K2TeCl3Br3 (R3m)

The starting structure is that of K2TeBr6 (Fm-3m), with half of the Br replaced by Cl in one ordered arrangement.

PBEsol: plane-wave DFT (GPAW), gave the structure
HSE03: hybrid DFT (VASP), at the PBEsol geometry
PET-OMAD-S+D3(BJ): machine-learned potential, relaxed for itself

Computing times, on virtual CPUs of a shared server
Method | k-points | One run
PBEsol (GPAW) | 4×4×4 | 1.7 min on 2 CPUs
r2SCAN+rVV10 (VASP) | 4×4×4 | not given
HSE03 (VASP) | 2×2×2 | not given
PET-OMAD-S+D3(BJ) | n/a | under 1 s on 1 CPU
One run is the wall time to compute the 9-atom cell from scratch, at fixed geometry with those k-points, plus any analysis of its bands, orbitals and charges, which differs between methods.

A machine-learned potential finds that this structure, once disturbed, distorts and gains at least 17 meV per atom. Spin-orbit coupling is left out of the properties listed below, though the crystal holds Te. The formation energy's elemental references include the Br2 molecule. In PBEsol, the valence edge lies off the points of symmetry and was only roughly located, which at times puts the hole mass 10% or more off.

Property | PBEsol | HSE03 | PET-OMAD-S+D3(BJ)
Band gap (eV) | 2.05 | 2.67 | n/a
Formation energy (eV/atom) | −1.243 | n/a | −1.326
Volume per atom (Å³) | 30.83 | n/a | 28.99
Harmonic-mean hole mass (m_e) | 1.53 | n/a | n/a

In PBEsol the gap is indirect; the valence edge is mainly Br p and Cl p. Local-orbital PBE in the program SIESTA disagrees on the volume per atom, giving 33.51 Å³.

At 0 K, PBEsol finds it unstable, with imaginary vibration at the zone centre (down to 43i cm⁻¹).

The crystal is trigonal (R3m). Its primitive cell in JSON:
{"lattice_angstrom": [[3.6736, 2.121, 5.936], [-3.6736, 2.121, 5.936], [0.0, -4.242, 5.936]], "species": ["Cl", "Cl", "Cl", "K", "K", "Br", "Br", "Br", "Te"], "fractional": [[0.7524, 0.242, 0.7524], [0.7524, 0.7524, 0.242], [0.242, 0.7524, 0.7524], [0.7512, 0.7512, 0.7512], [0.2488, 0.2488, 0.2488], [0.2565, 0.7427, 0.2565], [0.2565, 0.2565, 0.7427], [0.7427, 0.2565, 0.2565], [0.9976, 0.9976, 0.9976]]}